Relaxed structures: CrCu8

Films of CrCu8 with (001) faces were cut to different thicknesses. Each has the bulk's composition, and bare surfaces. The in-plane lattice was held at the bulk's, and all atoms relaxed.

CrCu8 (I4/mmm), spin-polarized, relaxed in PBEsol:
{"group": "I4/mmm", "cell": {"a": 7.601, "c": 3.631}, "sites": [["Cr", "2a", 0, 0, 0], ["Cu", "8h", 0.1688, 0.1688, 0.5], ["Cu", "8i", 0, 0.3354, 0]]}

The (001) surface of CrCu8 (I4/mmm), 3.6 Å film, spin-polarized, relaxed in r2SCAN:
18
Lattice="7.66 0 0 0 7.66 0 0 0 14.8158" pbc="T T F"
Cr 3.83 3.83 6.296
Cu 3.83 1.23 6.555
Cu 1.268 1.268 6.603
Cu 6.392 1.268 6.603
Cu 1.23 3.83 6.555
Cu 6.43 3.83 6.555
Cu 1.268 6.392 6.603
Cu 3.83 6.43 6.555
Cu 6.392 6.392 6.603
Cu 2.562 2.562 8.213
Cu 5.098 2.562 8.213
Cu 2.562 5.098 8.213
Cu 5.098 5.098 8.213
Cu 2.6 0 8.261
Cu 5.06 0 8.261
Cu 0 2.6 8.261
Cu 0 5.06 8.261
Cr 0 0 8.519

The (001) surface of CrCu8 (I4/mmm), 3.6 Å film, spin-polarized, relaxed in PBEsol:
18
Lattice="7.6015 0 0 0 7.6015 0 0 0 14.8158" pbc="T T F"
Cr 3.801 3.801 6.38
Cu 3.801 1.231 6.554
Cu 1.263 1.263 6.586
Cu 6.338 1.263 6.586
Cu 1.231 3.801 6.554
Cu 6.37 3.801 6.554
Cu 1.263 6.338 6.586
Cu 6.338 6.338 6.586
Cu 3.801 6.37 6.554
Cu 2.537 2.537 8.229
Cu 5.064 2.537 8.229
Cu 2.537 5.064 8.229
Cu 5.064 5.064 8.229
Cu 2.569 0 8.262
Cu 5.032 0 8.262
Cu 0 2.569 8.262
Cu 0 5.032 8.262
Cr 0 0 8.436

The (001) surface of CrCu8 (I4/mmm), 5.4 Å film, spin-polarized, relaxed in r2SCAN:
27
Lattice="7.66 0 0 0 7.66 0 0 0 16.6316" pbc="T T F"
Cr 3.83 3.83 6.321
Cu 1.306 1.306 6.549
Cu 6.354 1.306 6.549
Cu 1.306 6.354 6.549
Cu 6.354 6.354 6.549
Cu 3.83 1.234 6.602
Cu 1.234 3.83 6.602
Cu 6.426 3.83 6.602
Cu 3.83 6.426 6.602
Cr 0 0 8.316
Cu 2.551 0 8.316
Cu 5.109 0 8.316
Cu 0 2.551 8.316
Cu 2.562 2.562 8.316
Cu 5.098 2.562 8.316
Cu 0 5.109 8.316
Cu 2.562 5.098 8.316
Cu 5.098 5.098 8.316
Cu 3.83 1.234 10.029
Cu 1.234 3.83 10.029
Cu 6.426 3.83 10.029
Cu 3.83 6.426 10.029
Cu 1.306 1.306 10.083
Cu 6.354 1.306 10.083
Cu 1.306 6.354 10.083
Cu 6.354 6.354 10.083
Cr 3.83 3.83 10.311

The (001) surface of CrCu8 (I4/mmm), 5.4 Å film, spin-polarized, relaxed in PBEsol:
27
Lattice="7.6015 0 0 0 7.6015 0 0 0 16.6316" pbc="T T F"
Cr 3.801 3.801 6.373
Cu 3.801 1.233 6.593
Cu 1.284 1.284 6.555
Cu 6.317 1.284 6.555
Cu 1.233 3.801 6.593
Cu 6.369 3.801 6.593
Cu 1.284 6.317 6.555
Cu 6.317 6.317 6.555
Cu 3.801 6.369 6.593
Cr 0 0 8.316
Cu 2.53 0 8.316
Cu 5.071 0 8.316
Cu 0 2.53 8.316
Cu 2.546 2.546 8.316
Cu 5.056 2.546 8.316
Cu 0 5.071 8.316
Cu 2.546 5.056 8.316
Cu 5.056 5.056 8.316
Cu 3.801 1.233 10.039
Cu 1.233 3.801 10.039
Cu 6.369 3.801 10.039
Cu 3.801 6.369 10.039
Cu 1.284 1.284 10.076
Cu 6.317 1.284 10.076
Cu 1.284 6.317 10.076
Cu 6.317 6.317 10.076
Cr 3.801 3.801 10.259

The (001) surface of CrCu8 (I4/mmm), 7.3 Å film, spin-polarized, relaxed in r2SCAN:
36
Lattice="7.66 0 0 0 7.66 0 0 0 18.4474" pbc="T T F"
Cr 3.83 3.83 6.316
Cu 1.303 1.303 6.538
Cu 6.357 1.303 6.538
Cu 1.303 6.357 6.538
Cu 6.357 6.357 6.538
Cu 3.83 1.224 6.603
Cu 1.224 3.83 6.603
Cu 6.436 3.83 6.603
Cu 3.83 6.436 6.603
Cr 0 0 8.283
Cu 2.557 0 8.335
Cu 5.103 0 8.335
Cu 2.547 2.547 8.289
Cu 5.113 2.547 8.289
Cu 0 2.557 8.335
Cu 0 5.103 8.335
Cu 2.547 5.113 8.289
Cu 5.113 5.113 8.289
Cu 3.83 1.273 10.112
Cu 1.273 3.83 10.112
Cu 6.387 3.83 10.112
Cu 3.83 6.387 10.112
Cu 1.283 1.283 10.159
Cu 6.377 1.283 10.159
Cr 3.83 3.83 10.165
Cu 1.283 6.377 10.159
Cu 6.377 6.377 10.159
Cu 2.606 0 11.844
Cu 5.054 0 11.844
Cu 0 2.606 11.844
Cu 0 5.054 11.844
Cu 2.527 2.527 11.91
Cu 5.133 2.527 11.91
Cu 2.527 5.133 11.91
Cu 5.133 5.133 11.91
Cr 0 0 12.132

The (001) surface of CrCu8 (I4/mmm), 7.3 Å film, spin-polarized, relaxed in PBEsol:
36
Lattice="7.6015 0 0 0 7.6015 0 0 0 18.4474" pbc="T T F"
Cr 3.801 3.801 6.376
Cu 1.286 1.286 6.545
Cu 6.316 1.286 6.545
Cu 1.286 6.316 6.545
Cu 6.316 6.316 6.545
Cu 3.801 1.226 6.597
Cu 1.226 3.801 6.597
Cu 6.375 3.801 6.597
Cu 3.801 6.375 6.597
Cr 0 0 8.273
Cu 2.533 0 8.336
Cu 5.069 0 8.336
Cu 0 2.533 8.336
Cu 2.533 2.533 8.3
Cu 5.069 2.533 8.3
Cu 0 5.069 8.336
Cu 2.533 5.069 8.3
Cu 5.069 5.069 8.3
Cu 1.268 1.268 10.147
Cu 3.801 1.268 10.112
Cu 6.333 1.268 10.147
Cu 1.268 3.801 10.112
Cu 6.334 3.801 10.112
Cu 1.268 6.333 10.147
Cu 3.801 6.334 10.112
Cu 6.333 6.333 10.147
Cr 3.801 3.801 10.175
Cu 2.574 0 11.85
Cu 5.027 0 11.85
Cu 0 2.574 11.85
Cu 0 5.027 11.85
Cu 2.515 2.515 11.903
Cu 5.087 2.515 11.903
Cu 2.515 5.087 11.903
Cu 5.087 5.087 11.903
Cr 0 0 12.071
